Relaxed structures: TiPtGa

In TiPtGa, every Pt atom was replaced by Ag or Ir. Each began in the structure of TiPtGa, and the atoms and the lattice relaxed within its symmetry.

TiPtGa (P63/mmc), relaxed in r2SCAN (VASP):
{"group": "P6_3/mmc", "cell": {"a": 4.376, "c": 5.511}, "sites": [["Ga", "2d", "1/3", "2/3", 0.75], ["Pt", "2c", "1/3", "2/3", 0.25], ["Ti", "2a", 0, 0, 0]]}

TiPtGa (P63/mmc), relaxed in PBEsol (VASP):
{"group": "P6_3/mmc", "cell": {"a": 4.359, "c": 5.443}, "sites": [["Ga", "2d", "1/3", "2/3", 0.75], ["Pt", "2c", "1/3", "2/3", 0.25], ["Ti", "2a", 0, 0, 0]]}

TiPtGa (P63/mmc), relaxed in rSCAN (GPAW):
{"group": "P6_3/mmc", "cell": {"a": 4.378, "c": 5.495}, "sites": [["Ga", "2d", "1/3", "2/3", 0.75], ["Pt", "2c", "1/3", "2/3", 0.25], ["Ti", "2a", 0, 0, 0]]}

TiPtGa (P63/mmc), relaxed in MS-B86bl (VASP):
{"group": "P6_3/mmc", "cell": {"a": 4.369, "c": 5.519}, "sites": [["Ga", "2d", "1/3", "2/3", 0.75], ["Pt", "2c", "1/3", "2/3", 0.25], ["Ti", "2a", 0, 0, 0]]}

TiPtGa (P63/mmc), relaxed in HSE06 (VASP):
{"group": "P6_3/mmc", "cell": {"a": 4.399, "c": 5.416}, "sites": [["Ga", "2d", "1/3", "2/3", 0.75], ["Pt", "2c", "1/3", "2/3", 0.25], ["Ti", "2a", 0, 0, 0]]}

TiPtGa (P63/mmc), relaxed in LDA (SIESTA):
{"group": "P6_3/mmc", "cell": {"a": 4.338, "c": 5.382}, "sites": [["Ga", "2d", "1/3", "2/3", 0.75], ["Pt", "2c", "1/3", "2/3", 0.25], ["Ti", "2a", 0, 0, 0]]}

TiAgGa (P63/mmc), relaxed in PBEsol (VASP):
{"group": "P6_3/mmc", "cell": {"a": 4.397, "c": 5.702}, "sites": [["Ag", "2c", "1/3", "2/3", 0.25], ["Ga", "2d", "1/3", "2/3", 0.75], ["Ti", "2a", 0, 0, 0]]}

TiAgGa (P63/mmc), relaxed in rSCAN (GPAW):
{"group": "P6_3/mmc", "cell": {"a": 4.418, "c": 5.767}, "sites": [["Ag", "2c", "1/3", "2/3", 0.25], ["Ga", "2d", "1/3", "2/3", 0.75], ["Ti", "2a", 0, 0, 0]]}

TiAgGa (P63/mmc), relaxed in MS-B86bl (VASP):
{"group": "P6_3/mmc", "cell": {"a": 4.424, "c": 5.777}, "sites": [["Ag", "2c", "1/3", "2/3", 0.25], ["Ga", "2d", "1/3", "2/3", 0.75], ["Ti", "2a", 0, 0, 0]]}

TiIrGa (P63/mmc), relaxed in PBEsol (VASP):
{"group": "P6_3/mmc", "cell": {"a": 4.362, "c": 5.26}, "sites": [["Ga", "2d", "1/3", "2/3", 0.75], ["Ir", "2c", "1/3", "2/3", 0.25], ["Ti", "2a", 0, 0, 0]]}

TiIrGa (P63/mmc), relaxed in rSCAN (GPAW):
{"group": "P6_3/mmc", "cell": {"a": 4.379, "c": 5.298}, "sites": [["Ga", "2d", "1/3", "2/3", 0.75], ["Ir", "2c", "1/3", "2/3", 0.25], ["Ti", "2a", 0, 0, 0]]}

TiIrGa (P63/mmc), relaxed in MS-B86bl (VASP):
{"group": "P6_3/mmc", "cell": {"a": 4.365, "c": 5.341}, "sites": [["Ga", "2d", "1/3", "2/3", 0.75], ["Ir", "2c", "1/3", "2/3", 0.25], ["Ti", "2a", 0, 0, 0]]}

TiIrGa (P63/mmc), relaxed in LDA (SIESTA):
{"group": "P6_3/mmc", "cell": {"a": 4.339, "c": 5.215}, "sites": [["Ga", "2d", "1/3", "2/3", 0.75], ["Ir", "2c", "1/3", "2/3", 0.25], ["Ti", "2a", 0, 0, 0]]}
